Relaxed structures: Ti2FeGa

A uniaxial stress strained Ti2FeGa along [111]. Positive strain is tensile. The atoms and the rest of the lattice relaxed, so that the only stress is the imposed one.

Ti2FeGa (F-43m), relaxed in r2SCAN (VASP):
{"group": "F-43m", "cell": {"a": 6.038}, "sites": [["Fe", "4b", 0, 0, 0.5], ["Ga", "4d", 0.25, 0.25, 0.75], ["Ti", "4a", 0, 0, 0], ["Ti", "4c", 0.25, 0.25, 0.25]]}

Ti2FeGa (F-43m), relaxed in TM (VASP):
{"group": "F-43m", "cell": {"a": 6.025}, "sites": [["Fe", "4b", 0, 0, 0.5], ["Ga", "4c", 0.25, 0.25, 0.25], ["Ti", "4a", 0, 0, 0], ["Ti", "4d", 0.25, 0.25, 0.75]]}

Ti2FeGa (F-43m), -1.2% uniaxial strain along [111], relaxed in r2SCAN (VASP):
{"group": "R3m", "cell": {"a": 4.29, "c": 10.332}, "sites": [["Fe", "3a", 0, 0, 0.5017], ["Ga", "3a", 0, 0, 0.2512], ["Ti", "3a", 0, 0, 0.7477], ["Ti", "3a", 0, 0, 0.9995]]}

Ti2FeGa (F-43m), -1.2% uniaxial strain along [111], relaxed in PBEsol (VASP):
{"group": "R3m", "cell": {"a": 4.257, "c": 10.259}, "sites": [["Fe", "3a", 0, 0, 0.4986], ["Ga", "3a", 0, 0, 0.749], ["Ti", "3a", 0, 0, 0.0007], ["Ti", "3a", 0, 0, 0.2517]]}

Ti2FeGa (F-43m), -1.2% uniaxial strain along [111], relaxed in TM (VASP):
{"group": "R3m", "cell": {"a": 4.276, "c": 10.31}, "sites": [["Fe", "3a", 0, 0, 0.5013], ["Ga", "3a", 0, 0, 0.2506], ["Ti", "3a", 0, 0, 0.7485], ["Ti", "3a", 0, 0, 0.9996]]}

Ti2FeGa (F-43m), +1.2% uniaxial strain along [111], relaxed in r2SCAN (VASP):
{"group": "R3m", "cell": {"a": 4.25, "c": 10.583}, "sites": [["Fe", "3a", 0, 0, 0.5014], ["Ga", "3a", 0, 0, 0.7513], ["Ti", "3a", 0, 0, 0.2477], ["Ti", "3a", 0, 0, 0.9997]]}

Ti2FeGa (F-43m), +1.2% uniaxial strain along [111], relaxed in PBEsol (VASP):
{"group": "R3m", "cell": {"a": 4.222, "c": 10.508}, "sites": [["Fe", "3a", 0, 0, 0.4988], ["Ga", "3a", 0, 0, 0.2489], ["Ti", "3a", 0, 0, 0.0005], ["Ti", "3a", 0, 0, 0.7517]]}

Ti2FeGa (F-43m), +1.2% uniaxial strain along [111], relaxed in TM (VASP):
{"group": "R3m", "cell": {"a": 4.246, "c": 10.56}, "sites": [["Fe", "3a", 0, 0, 0.4987], ["Ga", "3a", 0, 0, 0.2496], ["Ti", "3a", 0, 0, 0.0003], ["Ti", "3a", 0, 0, 0.7514]]}

Ti2FeGa (F-43m), +2.4% uniaxial strain along [111], relaxed in r2SCAN (VASP):
{"group": "R3m", "cell": {"a": 4.233, "c": 10.708}, "sites": [["Fe", "3a", 0, 0, 0.5022], ["Ga", "3a", 0, 0, 0.7526], ["Ti", "3a", 0, 0, 0.2456], ["Ti", "3a", 0, 0, 0.9996]]}

Ti2FeGa (F-43m), +2.4% uniaxial strain along [111], relaxed in PBEsol (VASP):
{"group": "R3m", "cell": {"a": 4.206, "c": 10.633}, "sites": [["Fe", "3a", 0, 0, 0.4979], ["Ga", "3a", 0, 0, 0.2478], ["Ti", "3a", 0, 0, 0.0008], ["Ti", "3a", 0, 0, 0.7535]]}

Ti2FeGa (F-43m), +2.4% uniaxial strain along [111], relaxed in TM (VASP):
{"group": "R3m", "cell": {"a": 4.228, "c": 10.685}, "sites": [["Fe", "3a", 0, 0, 0.4983], ["Ga", "3a", 0, 0, 0.2478], ["Ti", "3a", 0, 0, 0.0003], ["Ti", "3a", 0, 0, 0.7536]]}

Ti2FeGa (F-43m), +2.4% uniaxial strain along [111], other dimensions held, relaxed in r2SCAN (VASP):
{"group": "R3m", "cell": {"a": 4.269, "c": 10.708}, "sites": [["Fe", "3a", 0, 0, 0.498], ["Ga", "3a", 0, 0, 0.2481], ["Ti", "3a", 0, 0, 0.0004], ["Ti", "3a", 0, 0, 0.7535]]}

Ti2FeGa (F-43m), +2.4% uniaxial strain along [111], other dimensions held, relaxed in PBEsol (VASP):
{"group": "R3m", "cell": {"a": 4.239, "c": 10.633}, "sites": [["Fe", "3a", 0, 0, 0.5018], ["Ga", "3a", 0, 0, 0.7517], ["Ti", "3a", 0, 0, 0.2472], ["Ti", "3a", 0, 0, 0.9993]]}

Ti2FeGa (F-43m), +2.4% uniaxial strain along [111], other dimensions held, relaxed in TM (VASP):
{"group": "R3m", "cell": {"a": 4.26, "c": 10.685}, "sites": [["Fe", "3a", 0, 0, 0.5012], ["Ga", "3a", 0, 0, 0.7521], ["Ti", "3a", 0, 0, 0.2469], ["Ti", "3a", 0, 0, 0.9998]]}
